Relaxed structures: KAu2P

Biaxial strain was applied to KAu2P in the (001) plane. Positive strain is tensile. The atoms and the rest of the lattice relaxed, so that the only stress is the imposed one.

KAu2P (I-42d), unstable to distortion according to a learned potential, relaxed in PBEsol (VASP):
{"group": "I-42d", "cell": {"a": 5.714, "c": 14.646}, "sites": [["Au", "8d", 0.0243, 0.75, 0.625], ["K", "4a", 0, 0, 0], ["P", "4b", 0, 0, 0.5]]}

KAu2P (I-42d), -1.5% biaxial strain in the (001) plane, relaxed in r2SCAN (VASP):
{"group": "I-42d", "cell": {"a": 5.706, "c": 14.728}, "sites": [["Au", "8d", 0.0331, 0.75, 0.625], ["K", "4a", 0, 0, 0], ["P", "4b", 0, 0, 0.5]]}

KAu2P (I-42d), -1.5% biaxial strain in the (001) plane, relaxed in PBEsol (VASP):
{"group": "I-42d", "cell": {"a": 5.629, "c": 14.796}, "sites": [["Au", "8d", 0.0276, 0.75, 0.625], ["K", "4a", 0, 0, 0], ["P", "4b", 0, 0, 0.5]]}

KAu2P (I-42d), -0.75% biaxial strain in the (001) plane, relaxed in r2SCAN (VASP):
{"group": "I-42d", "cell": {"a": 5.75, "c": 14.65}, "sites": [["Au", "8d", 0.0317, 0.75, 0.625], ["K", "4a", 0, 0, 0], ["P", "4b", 0, 0, 0.5]]}

KAu2P (I-42d), -0.75% biaxial strain in the (001) plane, relaxed in PBEsol (VASP):
{"group": "I-42d", "cell": {"a": 5.672, "c": 14.722}, "sites": [["Au", "8d", 0.0257, 0.75, 0.625], ["K", "4a", 0, 0, 0], ["P", "4b", 0, 0, 0.5]]}

KAu2P (I-42d), +0.75% biaxial strain in the (001) plane, relaxed in r2SCAN (VASP):
{"group": "I-42d", "cell": {"a": 5.837, "c": 14.491}, "sites": [["Au", "8d", 0.0304, 0.75, 0.625], ["K", "4a", 0, 0, 0], ["P", "4b", 0, 0, 0.5]]}

KAu2P (I-42d), +0.75% biaxial strain in the (001) plane, relaxed in PBEsol (VASP):
{"group": "I-42d", "cell": {"a": 5.757, "c": 14.571}, "sites": [["Au", "8d", 0.0225, 0.75, 0.625], ["K", "4a", 0, 0, 0], ["P", "4b", 0, 0, 0.5]]}

KAu2P (I-42d), +1.5% biaxial strain in the (001) plane, relaxed in r2SCAN (VASP):
{"group": "I-42d", "cell": {"a": 5.88, "c": 14.412}, "sites": [["Au", "8d", 0.0299, 0.75, 0.625], ["K", "4a", 0, 0, 0], ["P", "4b", 0, 0, 0.5]]}

KAu2P (I-42d), +1.5% biaxial strain in the (001) plane, relaxed in PBEsol (VASP):
{"group": "I-42d", "cell": {"a": 5.8, "c": 14.496}, "sites": [["Au", "8d", 0.0207, 0.75, 0.625], ["K", "4a", 0, 0, 0], ["P", "4b", 0, 0, 0.5]]}

KAu2P (I-42d), +1.5% biaxial strain in the (001) plane, other dimensions held, relaxed in r2SCAN (VASP) (doubtful):
{"group": "I-42d", "cell": {"a": 5.88, "c": 14.572}, "sites": [["Au", "8d", 0.0144, 0.75, 0.625], ["K", "4a", 0, 0, 0], ["P", "4b", 0, 0, 0.5]]}

KAu2P (I-42d), +1.5% biaxial strain in the (001) plane, other dimensions held, relaxed in PBEsol (VASP):
{"group": "I-42d", "cell": {"a": 5.8, "c": 14.646}, "sites": [["Au", "8d", 0.0112, 0.75, 0.625], ["K", "4a", 0, 0, 0], ["P", "4b", 0, 0, 0.5]]}
